Crystal record: Pd2AuGa2 (P4/mbm)

The starting structure is a calculated one from the Alexandria database (agm002978183).

Method
Structure relaxed by r2SCAN in our DFT code. Relaxed separately: PBEsol (our DFT code) and the machine-learned potential PET-OMat-S.

Computing times, on virtual CPUs of a shared AMD EPYC server
Method | k-points | One run
r2SCAN (our DFT code) | 4×4×10 | 50 s on 1 CPU
r2SCAN (VASP) | 4×4×10 | not given
PBEsol (our DFT code) | 4×4×10 | 37 s on 1 CPU
r2SCAN+SOC (our DFT code) | 4×4×10 | 71 s on 2 CPUs
mTASK (VASP) | 4×4×10 | not given
HSE06 (our DFT code) | 4×4×10 | 53 s on 6 CPUs
HSE03+SOC (our DFT code) | 4×4×10 | 3.3 min on 16 CPUs
PET-OMat-S | n/a | under 1 s on 1 CPU
One run is the wall time to compute the 10-atom cell from scratch, at fixed geometry with those k-points, plus any analysis of its bands, orbitals and charges, which differs between methods.

The density of states is a broadened average over interpolated bands, and can be 20% or more from the value at the Fermi level itself.

Structure
{"space_group": "P4/mbm (No. 127)", "abc_angstrom": [7.119, 7.119, 3.033], "angles": [90, 90, 90], "sites": [["Ga", "4h", 0.1454, 0.3546, 0.5], ["Pd", "4g", 0.351, 0.149, 0], ["Au", "2b", 0, 0, 0.5]]}

Properties
Property | r2SCAN | PBEsol | PET-OMat-S
Formation energy (eV/atom) | −0.487 | −0.505 | −0.478
Volume per atom (Å³) | 15.38 | 15.09 | 15.91
Bulk modulus (GPa) | n/a | 160 | 131
Density of states at E_F (states/eV per atom) | 0.28 | 0.30 | n/a
Shear modulus (GPa) | n/a | 40 | 34
Debye temperature from elasticity (K) | n/a | 246 | 229
Highest phonon at Γ (cm⁻¹) | n/a | 245 | 230

It has no band gap in r2SCAN. It has none in HSE06 or HSE03+SOC either.

Stability
At 0 K, PBEsol finds a vibration that is very soft or unstable.